Relaxed structures: YS

In YS, every Y atom was replaced by Mn, Lu or Pb. Each began in the structure of YS, and the atoms and the lattice relaxed within its symmetry.

YS (Fm-3m), relaxed in PBE (GPAW):
{"group": "Fm-3m", "cell": {"a": 5.521}, "sites": [["S", "4a", 0, 0, 0], ["Y", "4b", 0, 0, 0.5]]}

LuS (Fm-3m), held on the lattice of YS, relaxed in PBE (GPAW):
{"group": "Fm-3m", "cell": {"a": 5.521}, "sites": [["Lu", "4b", 0, 0, 0.5], ["S", "4a", 0, 0, 0]]}
